Relaxed structures: Ba2ZnNAs

One point defect at a time was put into Ba2ZnNAs: N interstitial; As interstitial. The perfect cell has 30 atoms. Its lattice was held, and the atoms relaxed.

A neutral N interstitial in Ba2ZnNAs (P21/m), 30-atom cell, spin-polarized, relaxed in r2SCAN:
31
Lattice="7.1555 -4.1885 -0.0018 -4.2286 0 -8.7263 7.1555 8.3771 -0.0018" pbc="T T T"
Ba 1.353 -3.159 -8.422
Ba 1.309 5.276 -8.409
Ba 1.276 0.885 -8.251
N 3.68 -3.138 -7.212
N 3.712 0.993 -7.172
N 3.688 5.247 -7.245
Zn 5.483 5.232 -6.59
Zn 5.513 1.024 -6.537
Zn -1.688 1.055 -6.539
As 6.791 3.143 -6.176
As 6.788 -1.061 -6.06
As -0.425 -1.042 -6.126
Ba 3.177 3.129 -5.452
Ba 3.185 -1.059 -5.411
Ba 10.303 3.135 -5.42
Ba 7.002 5.404 -3.489
Ba 6.909 1.023 -3.338
Ba -0.196 1.078 -3.293
As 3.367 1.014 -2.659
As 3.307 5.276 -2.583
As 10.479 5.251 -2.622
Zn 4.634 -1.064 -2.168
Zn 4.454 3.156 -2.216
Zn 11.763 3.168 -2.17
N 6.591 3.395 -2.032
N 6.436 -1.047 -1.513
N 6.412 7.354 -1.521
N 6.105 2.911 -0.913
Ba 8.77 -1.044 -0.302
Ba 8.726 3.123 -0.271
Ba 8.744 7.312 -0.334

A neutral N interstitial in Ba2ZnNAs (P21/m), 30-atom cell, spin-polarized, relaxed in PBEsol:
31
Lattice="7.0804 -4.1485 0.0232 -4.2148 0 -8.5955 7.0804 8.2969 0.0232" pbc="T T T"
Ba 1.298 -3.132 -8.273
Ba 1.258 5.222 -8.266
Ba 1.223 0.867 -8.104
N 3.594 -3.104 -7.083
N 3.605 5.196 -7.12
N 3.63 0.978 -7.044
Zn 5.42 1.011 -6.392
Zn -1.71 1.052 -6.422
Zn 5.389 5.182 -6.447
As -0.457 -1.027 -6.013
As 6.692 3.112 -6.031
As 6.696 -1.051 -5.924
Ba 3.106 3.097 -5.351
Ba 3.109 -1.05 -5.306
Ba 10.156 3.105 -5.286
Ba 6.935 5.362 -3.416
Ba 6.83 1.02 -3.257
Ba -0.188 1.069 -3.244
As 3.337 0.999 -2.623
As 10.36 5.2 -2.558
As 3.265 5.233 -2.542
Zn 4.406 3.131 -2.181
Zn 4.591 -1.06 -2.129
Zn 11.644 3.141 -2.104
N 6.541 3.387 -1.964
N 6.383 -1.04 -1.463
N 6.356 7.284 -1.465
N 6.063 2.862 -0.874
Ba 8.684 -1.035 -0.271
Ba 8.66 7.239 -0.3
Ba 8.653 3.089 -0.229

A neutral As interstitial in Ba2ZnNAs (P21/m), 30-atom cell, relaxed in r2SCAN:
31
Lattice="7.1555 -4.1885 -0.0018 -4.2286 0 -8.7263 7.1555 8.3771 -0.0018" pbc="T T T"
Ba 1.298 5.269 -8.456
Ba 1.281 -3.121 -8.428
Ba 1.262 0.993 -8.434
N 3.676 -3.05 -7.329
N 3.665 1.003 -7.189
N 3.63 5.218 -7.177
Zn 5.46 0.998 -6.492
Zn 5.438 5.24 -6.547
Zn -1.779 1.095 -6.409
As -0.436 -1.039 -6.121
As 6.828 -1.044 -6.125
As 6.699 3.136 -6.05
Ba 2.967 -0.974 -5.482
Ba 10.119 3.004 -5.457
Ba 3.133 3.137 -5.413
As 4.409 -3.176 -3.839
Ba 6.909 1.034 -3.279
Ba 6.825 5.266 -3.295
Ba 0.16 1.034 -3.173
As 3.428 0.996 -2.653
As 3.292 5.268 -2.646
Zn 4.687 -1.137 -2.247
Zn 4.577 3.147 -2.176
Zn 11.765 3.213 -2.225
As 10.004 5.301 -2.033
N 6.445 -1.1 -1.454
N 6.347 3.144 -1.471
N 6.346 7.389 -1.395
Ba 8.769 -1.046 -0.243
Ba 8.657 3.044 -0.217
Ba 1.541 -0.934 -0.138

A neutral As interstitial in Ba2ZnNAs (P21/m), 30-atom cell, relaxed in PBEsol:
31
Lattice="7.0804 -4.1485 0.0232 -4.2148 0 -8.5955 7.0804 8.2969 0.0232" pbc="T T T"
Ba 1.217 -3.091 -8.259
Ba 1.208 0.983 -8.281
Ba 1.236 5.224 -8.295
N 3.603 -3.024 -7.284
N 3.562 0.996 -7.05
N 3.538 5.178 -7.047
Zn 5.331 5.19 -6.39
Zn 5.344 0.995 -6.33
Zn -1.806 1.084 -6.347
As -0.47 -1.02 -6.003
As 6.709 -1.037 -5.977
As 6.589 3.108 -5.898
Ba 2.903 -0.985 -5.347
Ba 9.975 2.994 -5.304
Ba 3.038 3.104 -5.303
As 4.482 -3.163 -3.841
Ba 6.837 1.02 -3.197
Ba 6.72 5.222 -3.224
Ba 0.211 1.013 -3.009
As 3.436 0.981 -2.652
As 3.259 5.222 -2.609
Zn 4.648 -1.154 -2.206
Zn 11.634 3.201 -2.152
Zn 4.539 3.119 -2.131
As 9.888 5.258 -2.084
N 6.385 -1.101 -1.386
N 6.297 3.125 -1.402
N 6.274 7.323 -1.324
Ba 8.685 -1.014 -0.198
Ba 8.579 3.031 -0.188
Ba 8.616 7.336 -0.109
